Computed properties of Mg3Hf2 (R-3m)

The starting structure is a calculated one from the Alexandria database (agm003288080).

The geometry is from r2SCAN (our DFT code, 500 eV cutoff) under symmetry constraints. Values from the hybrid HSE06 (our DFT code), PBEsol (our DFT code) and the machine-learned potential SevenNet-l3i5 follow a separate relaxation.

Computing times, on virtual CPUs of a shared AMD EPYC server
Method | k-points | One run
r2SCAN (our DFT code) | 12×12×12 | 1.7 min on 1 CPU
r2SCAN (VASP) | 12×12×12 | not given
PBEsol (our DFT code) | 12×12×12 | 58 s on 1 CPU
TM (VASP) | 12×12×12 | not given
r2SCAN+SOC (our DFT code) | 12×12×12 | 1.7 min on 2 CPUs
HSE06 (our DFT code) | 10×10×10 | 30 s on 16 CPUs
SevenNet-l3i5 | n/a | under 1 s on 1 CPU
One run is the wall time to compute the 5-atom cell from scratch, at fixed geometry with those k-points, plus any analysis of its bands, orbitals and charges, which differs between methods.

HSE06 tends to make a metal's bands too wide and its moments too large, so a GGA is often nearer to measurement. The density of states is a broadened average over interpolated bands, and can be 20% or more from the value at the Fermi level itself.

Property | Method and value
Formation energy (eV/atom) | r2SCAN gives 0.034, HSE06 gives 0.028, PBEsol gives 0.036, SevenNet-l3i5 gives 0.032
Volume per atom (Å³) | r2SCAN gives 22.67, HSE06 gives 23.01, PBEsol gives 22.21, SevenNet-l3i5 gives 23.11
Bulk modulus (GPa) | HSE06 gives 59, PBEsol gives 60, SevenNet-l3i5 gives 47
Density of states at E_F (states/eV per atom) | r2SCAN gives 0.50, HSE06 gives 0.36, PBEsol gives 0.59
Highest phonon at Γ (cm⁻¹) | r2SCAN gives 254, HSE06 gives 242, PBEsol gives 249, SevenNet-l3i5 gives 227

It has no band gap in r2SCAN. It has none in HSE06 either. Local-orbital optB88-vdW in the program CP2K has no result, as it failed a test of convergence.

At 0 K, r2SCAN finds no imaginary vibration at the zone centre. In r2SCAN it is unstable against its elements.

data_Mg3Hf2
_symmetry_space_group_name_H-M 'R-3m'
_symmetry_Int_Tables_number 166
_cell_length_a 3.195
_cell_length_b 3.195
_cell_length_c 38.477
_cell_angle_alpha 90
_cell_angle_beta 90
_cell_angle_gamma 120
loop_
_atom_site_label
_atom_site_fract_x
_atom_site_fract_y
_atom_site_fract_z
Mg1 0 0 0
Mg2 0 0 0.4007
Hf1 0 0 0.1976